Relaxed structures: HfSnS3Se

In HfSnS3Se, one S atom in 12 (site 1 of 3) was replaced by N, Cl or As. All runs used one cell of 24 atoms, in which the atoms and the lattice relaxed.

HfSnS3Se (P-1), relaxed in r2SCAN+D3(BJ):
{"group": "P-1", "cell": {"a": 3.675, "b": 6.362, "c": 12.559, "alpha": 75.44, "beta": 81.59, "gamma": 90.0}, "sites": [["Hf", "1a", 0, 0, 0], ["Hf", "1e", 0.5, 0.5, 0], ["S", "2i", 0.0584, 0.3906, 0.8831], ["S", "2i", 0.1897, 0.8549, 0.6207], ["S", "2i", 0.3109, 0.6419, 0.3782], ["Se", "2i", 0.4334, 0.0998, 0.1332], ["Sn", "2i", 0.2494, 0.2497, 0.5012]]}

HfSnS3Se (P-1), relaxed in rVV10:
{"group": "P-1", "cell": {"a": 3.735, "b": 6.466, "c": 12.47, "alpha": 104.9, "beta": 98.61, "gamma": 90.0}, "sites": [["Hf", "1a", 0, 0, 0], ["Hf", "1e", 0.5, 0.5, 0], ["S", "2i", 0.0593, 0.3912, 0.1187], ["S", "2i", 0.1878, 0.852, 0.3755], ["S", "2i", 0.313, 0.643, 0.6262], ["Se", "2i", 0.4318, 0.0981, 0.8635], ["Sn", "2i", 0.2491, 0.2495, 0.4982]]}

HfSnS3Se (P-1), relaxed in r2SCAN+rVV10:
{"group": "P-1", "cell": {"a": 3.676, "b": 6.365, "c": 12.57, "alpha": 104.55, "beta": 98.4, "gamma": 90.0}, "sites": [["Hf", "1a", 0, 0, 0], ["Hf", "1e", 0.5, 0.5, 0], ["S", "2i", 0.0585, 0.3905, 0.1169], ["S", "2i", 0.1896, 0.8548, 0.3792], ["S", "2i", 0.3109, 0.6419, 0.6219], ["Se", "2i", 0.4334, 0.0998, 0.8668], ["Sn", "2i", 0.2494, 0.2497, 0.4988]]}

N substituting for S (site 1 of 3) in HfSnS3Se (P-1), 1 in 12, spin-polarized, relaxed in r2SCAN+D3(BJ):
24
Lattice="-1.5714 -3.6567 6.1346 -1.5709 3.6567 6.1347 -10.7737 1.8276 -6.1213" pbc="T T T"
Hf -10.772 1.826 -6.087
Hf -11.55 3.656 -3.019
S -10.456 1.82 -1.645
Sn -5.705 0.03 -1.521
N -5.209 1.828 -0.326
Hf -12.34 1.829 0.048
S -7.688 -0.013 0.126
Se -11.042 -0.002 1.463
Sn -6.498 1.828 1.48
Se -11.056 3.656 1.47
S -1.895 0.007 1.72
S -5.353 -0.015 2.886
S -5.353 3.671 2.886
Hf -0.803 -1.828 3.099
S -8.463 -1.829 3.196
S -8.405 1.829 3.225
S -12.029 1.835 4.49
Sn -7.277 -0.03 4.613
Se -2.859 1.828 4.749
Se -2.884 -1.828 4.76
S -6.142 1.827 6.012
S -9.261 0.013 6.262
Sn -8.12 1.828 7.646
S -3.464 -0.007 7.854

N substituting for S (site 1 of 3) in HfSnS3Se (P-1), 1 in 12, spin-polarized, relaxed in rVV10:
24
Lattice="-1.5956 -3.7105 6.2327 -1.5943 3.7106 6.2331 -10.6446 1.8532 -6.1444" pbc="T T T"
Hf -10.648 1.852 -6.108
Hf -11.434 3.709 -2.991
S -10.337 1.845 -1.596
Sn -5.632 0.04 -1.501
N -5.125 1.854 -0.295
Hf -12.236 1.855 0.126
S -7.676 -0.017 0.158
Sn -6.436 1.854 1.524
Se -10.916 -0.004 1.564
Se -10.931 3.71 1.572
S -1.914 0.008 1.752
S -5.276 -0.021 2.963
S -5.274 3.729 2.963
Hf -0.818 -1.855 3.151
S -8.46 -1.857 3.276
S -8.38 1.855 3.317
S -11.935 1.862 4.638
Sn -7.23 -0.043 4.732
Se -2.937 -1.853 4.84
Se -2.906 1.854 4.826
S -6.078 1.853 6.16
S -9.274 0.016 6.392
Sn -8.111 1.854 7.799
S -3.504 -0.007 7.984

N substituting for S (site 1 of 3) in HfSnS3Se (P-1), 1 in 12, spin-polarized, relaxed in r2SCAN+rVV10:
24
Lattice="-1.5715 -3.6573 6.1349 -1.571 3.6573 6.135 -10.7834 1.8278 -6.1238" pbc="T T T"
Hf -10.782 1.826 -6.09
Hf -11.561 3.656 -3.022
S -10.465 1.82 -1.648
Sn -5.708 0.03 -1.521
N -5.211 1.828 -0.326
Hf -12.35 1.829 0.045
S -7.696 -0.012 0.125
Se -11.051 -0.002 1.46
Sn -6.501 1.828 1.48
Se -11.065 3.657 1.468
S -1.897 0.007 1.719
S -5.355 -0.015 2.886
S -5.354 3.672 2.886
Hf -0.804 -1.829 3.098
S -8.47 -1.829 3.195
S -8.411 1.829 3.225
S -12.038 1.836 4.488
Sn -7.281 -0.031 4.614
Se -2.86 1.828 4.748
Se -2.886 -1.828 4.759
S -6.144 1.828 6.013
S -9.268 0.012 6.26
Sn -8.127 1.829 7.645
S -3.466 -0.007 7.853

Cl substituting for S (site 1 of 3) in HfSnS3Se (P-1), 1 in 12, relaxed in r2SCAN+D3(BJ):
24
Lattice="-1.6066 -3.6852 6.1916 -1.606 3.6852 6.1918 -10.8455 1.8415 -6.1364" pbc="T T T"
S -10.552 1.842 -1.664
Cl -4.586 1.844 -0.051
Hf -12.44 1.842 0.042
S -7.753 0.014 0.185
Se -11.165 -0.005 1.469
Se -11.162 3.688 1.469
Sn -6.601 -1.843 1.594
Sn -6.737 1.842 1.647
S -1.879 -0.001 1.696
S -5.488 0.02 2.976
S -5.486 3.663 2.974
Hf -13.245 -0.002 3.139
Hf -13.241 3.684 3.139
S -8.548 -1.842 3.309
S -8.687 1.842 3.272
S -12.159 1.841 4.53
Sn -7.476 0.069 4.635
Sn -7.475 3.616 4.636
Se -2.875 -1.841 4.745
Se -2.875 1.841 4.749
S -6.276 1.84 6.09
S -9.359 -0.015 6.375
S -3.481 0.001 7.887
Hf -3.208 -0.001 12.368

Cl substituting for S (site 1 of 3) in HfSnS3Se (P-1), 1 in 12, relaxed in rVV10:
24
Lattice="-1.6342 -3.7454 6.292 -1.6346 3.7455 6.2919 -10.7478 1.8735 -6.1612" pbc="T T T"
S -10.464 1.875 -1.62
Cl -4.501 1.875 0.002
Hf -12.371 1.874 0.114
S -7.764 0.011 0.219
Se -11.077 -0.004 1.562
Se -11.073 3.751 1.561
Sn -6.576 -1.872 1.659
S -1.893 -0.003 1.724
Sn -6.724 1.873 1.71
S -5.428 0.019 3.058
S -5.427 3.727 3.055
Hf -13.189 0 3.261
Hf -13.182 3.747 3.263
S -8.567 -1.871 3.399
S -8.703 1.873 3.371
S -12.1 1.872 4.673
Se -2.92 -1.871 4.818
Sn -7.46 0.069 4.753
Se -2.923 1.871 4.823
Sn -7.458 3.678 4.754
S -6.229 1.87 6.244
S -9.398 -0.011 6.509
S -3.522 0.002 8.016
Hf -3.266 -0.001 12.565

Cl substituting for S (site 1 of 3) in HfSnS3Se (P-1), 1 in 12, relaxed in r2SCAN+rVV10:
24
Lattice="-1.6072 -3.6861 6.1933 -1.6068 3.6861 6.1933 -10.8516 1.8423 -6.1383" pbc="T T T"
S -10.557 1.843 -1.664
Cl -4.587 1.844 -0.05
Hf -12.448 1.843 0.042
S -7.759 0.014 0.183
Se -11.171 -0.004 1.469
Se -11.169 3.689 1.469
Sn -6.605 -1.844 1.594
Sn -6.741 1.842 1.647
S -1.881 -0.001 1.696
S -5.488 0.02 2.976
S -5.486 3.664 2.975
Hf -13.252 -0.001 3.14
Hf -13.249 3.686 3.14
S -8.554 -1.842 3.309
S -8.692 1.843 3.272
S -12.166 1.842 4.531
Sn -7.479 0.068 4.636
Sn -7.478 3.617 4.637
Se -2.878 -1.841 4.747
Se -2.877 1.842 4.75
S -6.276 1.84 6.093
S -9.366 -0.015 6.375
S -3.484 0.001 7.889
Hf -3.21 0 12.372

As substituting for S (site 1 of 3) in HfSnS3Se (P-1), 1 in 12, spin-polarized, relaxed in r2SCAN+D3(BJ):
24
Lattice="-1.6086 -3.6771 6.1664 -1.6049 3.677 6.1673 -10.8553 1.8326 -6.1147" pbc="T T T"
Hf -10.851 1.832 -6.111
Hf -11.658 -0.006 -3.032
S -10.57 1.83 -1.642
Sn -5.824 0.023 -1.503
As -4.471 1.835 -0.039
Hf -12.456 1.835 0.056
S -7.831 -0.025 0.15
Se -11.179 -0.006 1.481
Sn -6.685 1.833 1.545
Se -11.178 3.673 1.486
S -1.889 0.003 1.698
S -5.501 -0.014 2.93
S -5.5 3.679 2.928
Hf -13.26 -0.005 3.141
S -8.616 -1.842 3.226
S -8.563 1.838 3.281
S -12.178 1.836 4.526
Se -2.891 -1.836 4.747
Sn -7.438 -0.025 4.658
Se -2.886 1.84 4.742
S -6.301 1.831 6.065
S -9.44 0.015 6.316
Sn -8.271 1.834 7.717
S -3.494 0.001 7.865

As substituting for S (site 1 of 3) in HfSnS3Se (P-1), 1 in 12, spin-polarized, relaxed in rVV10:
24
Lattice="-1.6454 -3.7425 6.2673 -1.6417 3.7417 6.2678 -10.7201 1.8653 -6.1146" pbc="T T T"
S -10.449 1.859 -1.574
Sn -5.764 0.018 -1.475
As -4.389 1.871 0.023
Hf -12.359 -1.878 0.154
S -7.828 -0.03 0.194
Hf -12.35 1.866 0.155
Se -11.06 -0.009 1.605
Sn -6.644 1.867 1.608
Se -11.063 3.739 1.611
S -1.906 0.005 1.725
S -5.439 -0.017 3.029
S -5.436 3.75 3.029
S -8.628 -1.875 3.334
Hf -13.174 -0.006 3.295
S -8.562 1.87 3.382
S -12.097 1.87 4.695
Se -2.941 -1.869 4.825
Sn -7.413 -0.023 4.788
Se -2.935 1.87 4.818
S -6.253 1.864 6.231
S -9.474 0.023 6.462
Sn -8.28 1.867 7.895
S -3.545 -0.005 7.992
Hf -2.463 1.87 9.396

As substituting for S (site 1 of 3) in HfSnS3Se (P-1), 1 in 12, spin-polarized, relaxed in r2SCAN+rVV10:
24
Lattice="-1.609 -3.6781 6.1683 -1.6054 3.6782 6.1693 -10.8685 1.8333 -6.1192" pbc="T T T"
Hf -10.865 1.834 -6.114
Hf -11.67 -0.005 -3.035
Hf -11.666 3.674 -3.027
S -10.581 1.831 -1.643
Sn -5.83 0.023 -1.506
As -4.475 1.836 -0.04
S -7.841 -0.026 0.147
Hf -12.47 1.836 0.055
Se -11.192 -0.006 1.481
Sn -6.693 1.834 1.541
Se -11.19 3.674 1.485
S -1.891 0.003 1.7
S -5.505 -0.013 2.928
S -5.504 3.68 2.927
S -8.626 -1.843 3.224
S -8.573 1.838 3.279
S -12.19 1.837 4.526
Se -2.893 -1.837 4.749
Sn -7.445 -0.026 4.656
Se -2.888 1.841 4.745
S -6.305 1.831 6.065
S -9.45 0.016 6.314
Sn -8.278 1.834 7.717
S -3.496 0.001 7.869
